Relaxed structures: LaAlO3

In LaAlO3, a fraction x of the La atoms was replaced by Y. Every composition used one cell of 10 atoms with 2 of these sites, and the atoms and the lattice relaxed.

LaYAl2O6 (Imm2), relaxed in r2SCAN (VASP):
{"group": "Imm2", "cell": {"a": 5.297, "b": 7.481, "c": 5.318}, "sites": [["Al", "4d", 0, 0.2496, 0.5003], ["La", "2a", 0, 0, 0.9987], ["O", "2a", 0, 0, 0.4429], ["O", "2b", 0, 0.5, 0.5821], ["O", "8e", 0.2414, 0.2876, 0.2405], ["Y", "2b", 0, 0.5, 0.0137]]}
